Relaxed structures: Hg2Zn3Se2Te3

Films of Hg2Zn3Se2Te3 with (11-20) faces were cut to different thicknesses. Each has the bulk's composition, and bare surfaces. Indices refer to the conventional cell of the ordered crystal (R3m). The in-plane lattice was held at the bulk's, and all atoms relaxed.

Hg2Zn3Se2Te3 (R3m), relaxed in HSE06:
{"group": "R3m", "cell": {"a": 4.358, "c": 53.092}, "sites": [["Hg", "3a", 0, 0, 0.0984], ["Hg", "3a", 0, 0, 0.2985], ["Se", "3a", 0, 0, 0.7475], ["Se", "3a", 0, 0, 0.9476], ["Te", "3a", 0, 0, 0.1514], ["Te", "3a", 0, 0, 0.3514], ["Te", "3a", 0, 0, 0.5513], ["Zn", "3a", 0, 0, 0.5014], ["Zn", "3a", 0, 0, 0.7012], ["Zn", "3a", 0, 0, 0.9013]]}

Hg2Zn3Se2Te3 (R3m), relaxed in PBEsol:
{"group": "R3m", "cell": {"a": 4.312, "c": 52.527}, "sites": [["Hg", "3a", 0, 0, 0.7016], ["Hg", "3a", 0, 0, 0.9015], ["Se", "3a", 0, 0, 0.0527], ["Se", "3a", 0, 0, 0.2526], ["Te", "3a", 0, 0, 0.4486], ["Te", "3a", 0, 0, 0.6484], ["Te", "3a", 0, 0, 0.8483], ["Zn", "3a", 0, 0, 0.0989], ["Zn", "3a", 0, 0, 0.2989], ["Zn", "3a", 0, 0, 0.4986]]}

Hg2Zn3Se2Te3 (R3m), relaxed in r2SCAN:
{"group": "R3m", "cell": {"a": 4.344, "c": 52.98}, "sites": [["Hg", "3a", 0, 0, 0.7015], ["Hg", "3a", 0, 0, 0.9014], ["Se", "3a", 0, 0, 0.0529], ["Se", "3a", 0, 0, 0.2528], ["Te", "3a", 0, 0, 0.4486], ["Te", "3a", 0, 0, 0.6484], ["Te", "3a", 0, 0, 0.8483], ["Zn", "3a", 0, 0, 0.0989], ["Zn", "3a", 0, 0, 0.2989], ["Zn", "3a", 0, 0, 0.4985]]}

The (11-20) surface of Hg2Zn3Se2Te3 (R3m), 4.3 Å film, relaxed in HSE06:
20
Lattice="17.8748 0.0003 0 -1.0625 7.4726 0 0 0 15.1559" pbc="T T F"
Te 11.483 0.551 6.272
Se 3.915 2.001 6.306
Se 14.426 3.508 6.304
Te 7.292 5.018 6.26
Te -0.076 6.524 6.254
Zn 1.782 1.351 7.221
Zn 12.298 2.852 7.22
Hg 4.798 4.306 7.22
Hg 15.306 5.813 7.219
Zn 8.103 7.309 7.233
Hg 5.329 0.569 7.936
Hg 15.838 2.077 7.937
Zn 8.634 3.573 7.923
Zn 1.25 5.088 7.935
Zn 11.767 6.588 7.936
Se 3.384 5.737 8.85
Te 7.823 1.282 8.896
Te 0.456 2.787 8.902
Te 10.952 4.288 8.884
Se 13.895 7.244 8.851

The (11-20) surface of Hg2Zn3Se2Te3 (R3m), 4.3 Å film, relaxed in PBEsol:
20
Lattice="17.6851 0 0 -1.0513 7.394 0 0 0 15.1559" pbc="T T F"
Te 11.368 0.54 6.275
Se 3.864 1.975 6.287
Se 14.262 3.467 6.282
Te 7.222 4.98 6.266
Te -0.071 6.463 6.26
Zn 1.764 1.34 7.232
Zn 12.17 2.814 7.227
Hg 4.743 4.256 7.229
Hg 15.135 5.747 7.23
Zn 8.027 7.238 7.25
Hg 5.269 0.559 7.927
Hg 15.661 2.05 7.925
Zn 8.553 3.541 7.906
Zn 1.239 5.037 7.924
Zn 11.644 6.511 7.929
Te 7.748 1.283 8.89
Te 0.454 2.766 8.896
Te 10.843 4.237 8.881
Se 3.338 5.672 8.869
Se 13.736 7.164 8.874

The (11-20) surface of Hg2Zn3Se2Te3 (R3m), 4.3 Å film, relaxed in r2SCAN:
20
Lattice="17.8372 0.0031 0 -1.0591 7.4486 0 0 0 15.1559" pbc="T T F"
Te 11.466 0.543 6.282
Se 3.887 1.999 6.285
Se 14.375 3.499 6.282
Te 7.287 5.012 6.271
Te -0.067 6.503 6.264
Zn 1.783 1.346 7.222
Zn 12.276 2.835 7.22
Hg 4.787 4.297 7.235
Hg 15.271 5.798 7.235
Zn 8.1 7.288 7.243
Hg 5.317 0.572 7.921
Hg 15.801 2.073 7.921
Zn 8.63 3.564 7.913
Zn 1.253 5.07 7.934
Zn 11.747 6.559 7.936
Te 7.817 1.288 8.885
Te 0.463 2.779 8.892
Te 10.936 4.268 8.874
Se 3.358 5.723 8.871
Se 13.845 7.224 8.874

The (11-20) surface of Hg2Zn3Se2Te3 (R3m), 6.5 Å film, relaxed in HSE06:
30
Lattice="17.8748 0.0003 0 -1.0625 7.4726 0 0 0 17.3119" pbc="T T F"
Te 11.622 0.395 6.33
Se 4.026 1.863 6.324
Se 14.559 3.341 6.319
Te 7.446 4.905 6.32
Te 0.087 6.391 6.317
Zn 12.308 2.819 6.938
Hg 4.842 4.271 6.901
Hg 15.359 5.754 6.904
Zn 1.769 1.357 6.952
Zn 8.108 7.335 6.966
Hg 4.925 0.913 8.656
Te 7.783 1.294 8.656
Hg 15.442 2.389 8.656
Te 0.418 2.79 8.656
Zn 8.316 3.94 8.656
Te 10.977 4.267 8.656
Zn 0.98 5.437 8.656
Se 3.446 5.704 8.656
Zn 11.489 6.92 8.656
Se 13.955 7.185 8.656
Zn 8.108 7.335 10.346
Zn 1.769 1.357 10.36
Zn 12.308 2.819 10.374
Hg 4.842 4.271 10.411
Hg 15.359 5.754 10.408
Te 11.622 0.395 10.982
Se 4.026 1.863 10.987
Se 14.559 3.341 10.992
Te 7.446 4.905 10.992
Te 0.087 6.391 10.994

The (11-20) surface of Hg2Zn3Se2Te3 (R3m), 6.5 Å film, relaxed in PBEsol:
30
Lattice="17.6851 0 0 -1.0513 7.394 0 0 0 17.3119" pbc="T T F"
Te 11.501 0.384 6.348
Se 3.976 1.834 6.318
Se 14.403 3.292 6.311
Te 7.393 4.855 6.342
Te 0.101 6.321 6.338
Hg 4.805 4.217 6.944
Hg 15.198 5.685 6.948
Zn 1.757 1.335 7.006
Zn 12.19 2.775 6.989
Zn 8.03 7.254 7.028
Hg 4.843 0.926 8.656
Te 7.685 1.302 8.656
Hg 15.253 2.384 8.656
Te 0.402 2.778 8.656
Zn 8.232 3.911 8.656
Te 10.861 4.23 8.656
Zn 0.956 5.392 8.656
Se 3.394 5.655 8.656
Zn 11.341 6.855 8.656
Se 13.78 7.12 8.656
Zn 1.757 1.335 10.306
Zn 12.19 2.775 10.323
Zn 8.03 7.254 10.284
Hg 4.805 4.217 10.368
Hg 15.198 5.685 10.364
Te 11.501 0.384 10.963
Se 3.976 1.834 10.994
Se 14.403 3.292 11.001
Te 7.393 4.855 10.97
Te 0.101 6.321 10.974

The (11-20) surface of Hg2Zn3Se2Te3 (R3m), 6.5 Å film, relaxed in r2SCAN:
30
Lattice="17.8372 0.0031 0 -1.0591 7.4486 0 0 0 17.3119" pbc="T T F"
Te 11.594 0.395 6.34
Se 3.998 1.857 6.306
Se 14.512 3.326 6.299
Te 7.457 4.894 6.332
Te 0.102 6.371 6.328
Hg 4.852 4.255 6.921
Hg 15.335 5.735 6.924
Zn 1.77 1.346 6.98
Zn 12.29 2.8 6.962
Zn 8.103 7.308 7.004
Hg 4.879 0.938 8.656
Te 7.76 1.295 8.656
Hg 15.378 2.41 8.656
Te 0.414 2.783 8.656
Zn 8.315 3.924 8.656
Te 10.964 4.254 8.656
Zn 0.979 5.417 8.656
Se 3.424 5.693 8.656
Zn 11.455 6.9 8.656
Se 13.901 7.171 8.656
Zn 1.77 1.346 10.332
Zn 12.29 2.8 10.35
Zn 8.103 7.308 10.308
Hg 4.852 4.255 10.391
Hg 15.335 5.735 10.388
Te 11.594 0.395 10.972
Se 3.998 1.857 11.006
Se 14.512 3.326 11.013
Te 7.457 4.894 10.98
Te 0.102 6.371 10.984

The (11-20) surface of Hg2Zn3Se2Te3 (R3m), 8.6 Å film, relaxed in HSE06:
40
Lattice="17.8748 0.0003 0 -1.0625 7.4726 0 0 0 19.4678" pbc="T T F"
Se 4.011 1.925 6.243
Se 14.519 3.425 6.247
Te 11.634 0.41 6.26
Te 7.408 4.888 6.274
Te 0.049 6.392 6.258
Zn 1.826 1.302 7.026
Zn 12.334 2.797 7.025
Zn 8.174 7.263 7.032
Hg 4.84 4.28 7.073
Hg 15.358 5.778 7.066
Hg 5.114 0.713 8.274
Hg 15.628 2.223 8.283
Zn 8.374 3.852 8.494
Zn 1.029 5.357 8.471
Zn 11.555 6.854 8.48
Te 7.86 1.223 8.716
Te 0.495 2.733 8.732
Te 11.007 4.231 8.736
Se 3.458 5.657 8.806
Se 13.98 7.16 8.799
Te 11.538 0.495 10.732
Se 3.989 1.921 10.662
Se 14.512 3.423 10.669
Te -0.036 6.469 10.736
Te 7.329 4.959 10.752
Zn 8.906 0.116 10.974
Zn 1.56 1.62 10.997
Zn 12.087 3.118 10.988
Hg 4.583 4.45 11.193
Hg 15.097 5.959 11.185
Hg 5.371 0.544 12.395
Hg 15.89 2.042 12.401
Zn 8.705 3.527 12.435
Zn 1.295 5.039 12.442
Zn 11.803 6.534 12.443
Te 7.94 1.152 13.194
Te 0.58 2.656 13.209
Te 11.103 4.147 13.207
Se 3.48 5.662 13.225
Se 13.988 7.161 13.221

The (11-20) surface of Hg2Zn3Se2Te3 (R3m), 8.6 Å film, relaxed in PBEsol:
40
Lattice="17.6851 0 0 -1.0513 7.394 0 0 0 19.4678" pbc="T T F"
Se 3.964 1.897 6.248
Te 11.519 0.397 6.295
Se 14.36 3.374 6.251
Te 7.352 4.84 6.311
Te 0.07 6.32 6.293
Zn 1.819 1.281 7.079
Zn 12.216 2.754 7.077
Hg 4.799 4.222 7.116
Hg 15.205 5.699 7.108
Zn 8.101 7.182 7.096
Hg 5.039 0.739 8.322
Hg 15.437 2.223 8.328
Zn 8.285 3.823 8.52
Zn 1.004 5.304 8.499
Zn 11.416 6.78 8.503
Te 7.779 1.226 8.735
Te 0.488 2.71 8.749
Te 10.89 4.187 8.753
Se 3.41 5.6 8.828
Se 13.817 7.08 8.819
Se 3.935 1.903 10.64
Se 14.343 3.383 10.648
Te 11.416 0.49 10.714
Te 7.253 4.923 10.733
Te -0.037 6.407 10.719
Zn 8.811 0.126 10.948
Zn 1.53 1.607 10.969
Zn 11.941 3.083 10.965
Hg 4.513 4.436 11.146
Hg 14.911 5.92 11.14
Hg 5.325 0.525 12.352
Hg 15.73 2.002 12.36
Zn 8.626 3.485 12.372
Zn 1.293 4.978 12.389
Zn 11.69 6.451 12.39
Te 7.878 1.143 13.157
Te 0.595 2.623 13.174
Te 10.994 4.094 13.173
Se 3.438 5.594 13.219
Se 13.834 7.071 13.217

The (11-20) surface of Hg2Zn3Se2Te3 (R3m), 8.6 Å film, relaxed in r2SCAN:
40
Lattice="17.8372 0.0031 0 -1.0591 7.4486 0 0 0 19.4678" pbc="T T F"
Se 3.983 1.936 6.217
Se 14.459 3.433 6.22
Te 11.619 0.408 6.28
Te 7.407 4.877 6.298
Te 0.064 6.372 6.282
Zn 1.837 1.294 7.048
Zn 12.314 2.784 7.046
Hg 4.837 4.272 7.122
Hg 15.333 5.767 7.113
Zn 8.18 7.234 7.065
Hg 5.107 0.694 8.22
Hg 15.593 2.199 8.223
Zn 8.361 3.842 8.509
Zn 1.022 5.341 8.489
Zn 11.528 6.836 8.496
Te 7.85 1.223 8.713
Te 0.493 2.725 8.726
Te 10.983 4.22 8.736
Se 3.432 5.642 8.848
Se 13.933 7.14 8.839
Se 3.962 1.918 10.62
Se 14.463 3.416 10.629
Te 11.513 0.496 10.732
Te -0.037 6.449 10.742
Te 7.32 4.947 10.754
Zn 8.89 0.118 10.959
Zn 1.552 1.617 10.979
Zn 12.057 3.112 10.972
Hg 4.577 4.418 11.248
Hg 15.063 5.924 11.245
Hg 5.366 0.548 12.346
Hg 15.862 2.042 12.355
Zn 8.709 3.509 12.403
Zn 1.307 5.018 12.42
Zn 11.784 6.509 12.422
Te 7.937 1.153 13.17
Te 0.594 2.648 13.186
Te 11.089 4.133 13.188
Se 13.93 7.158 13.248
Se 3.453 5.66 13.251
